Trigonal Ni3RhPt2 from first principles

This crystal was modelled from Ru3RhPt2 (P3m1; itself made from Ru by substitution) by replacing Ru by Ni.

Method
We optimised the atoms and lattice with plane-wave r2SCAN in our DFT code, keeping the symmetry. For comparison we relaxed it with the hybrid HSE06 (our DFT code) and PBEsol (our DFT code).

Computing times, on virtual CPUs of a shared AMD EPYC server
Method | k-points | One run
r2SCAN (our DFT code) | 16×16×3 | 3.2 min on 1 CPU
PBEsol (our DFT code) | 16×16×3 | 95 s on 1 CPU
rMS-RPBEl (VASP) | 16×16×3 | not given
r2SCAN (our DFT code, second run) | 16×16×3 | 2.1 min on 1 CPU
HSE06 (our DFT code) | 13×13×3 | 93 s on 12 CPUs
HISS (our DFT code) | 13×13×3 | 85 s on 12 CPUs
One run is the wall time to compute the 6-atom cell from scratch, at fixed geometry with those k-points, plus any analysis of its bands, orbitals and charges, which differs between methods.

r2SCAN tends to overstate a metal's moments. HSE06 tends to make a metal's bands too wide and its moments too large, so a GGA is often nearer to measurement. The density of states is a broadened average over interpolated bands, and can be 20% or more from the value at the Fermi level itself. The spins were started parallel, and another order may lie lower.

Structure
The crystal is trigonal (P3m1). Its primitive cell in JSON:
{"lattice_angstrom": [[2.6646, 0.0, 0.0], [-1.3323, 2.3076, 0.0], [0.0, 0.0, 12.7854]], "species": ["Ni", "Ni", "Ni", "Rh", "Pt", "Pt"], "fractional": [[0.6667, 0.3333, 0.0693], [0.6667, 0.3333, 0.7712], [0.0, 0.0, 0.9181], [0.0, 0.0, 0.2265], [0.6667, 0.3333, 0.4106], [0.0, 0.0, 0.6043]]}

Properties
Formation energy (eV/atom): r2SCAN gives 0.072, HSE06 gives −0.091, PBEsol gives 0.099
Spin moment per atom (μB): r2SCAN gives 0.63, HSE06 gives 0.79, PBEsol gives 0.53
Volume per atom (Å³): r2SCAN gives 13.10, HSE06 gives 13.46, PBEsol gives 12.83
Density of states at E_F (states/eV per atom): r2SCAN gives 1.02, HSE06 gives 0.50, PBEsol gives 1.74

It has no band gap in r2SCAN, and the states at the Fermi level are mainly Ni d and Pt d. It has none in HSE06 or HISS either. The hybrid HISS in our DFT code disagrees on the spin moment per atom, giving 0.99 μB.

Stability
At 0 K, the machine-learned potential MACE-MPA-0 finds no imaginary vibration at the zone centre. In r2SCAN it is unstable against its elements.